Relaxed structures: Ge3Si3N8

In Ge3Si3N8, every Ge atom was replaced by Zr, Hf or Pb. Each began in the structure of Ge3Si3N8, and the atoms and the lattice relaxed within its symmetry.

Pb3Si3N8 (R3), held on the lattice of Ge3Si3N8, relaxed in PBEsol (VASP):
{"group": "R3", "cell": {"a": 9.373, "c": 5.756}, "sites": [["N", "3a", 0, 0, 0.4801], ["N", "3a", 0, 0, 0.8949], ["N", "9b", 0.1529, 0.8024, 0.3802], ["N", "9b", 0.173, 0.8175, 0.7989], ["Pb", "9b", 0.0861, 0.2195, 0.0905], ["Si", "9b", 0.05, 0.8444, 0.6054]]}
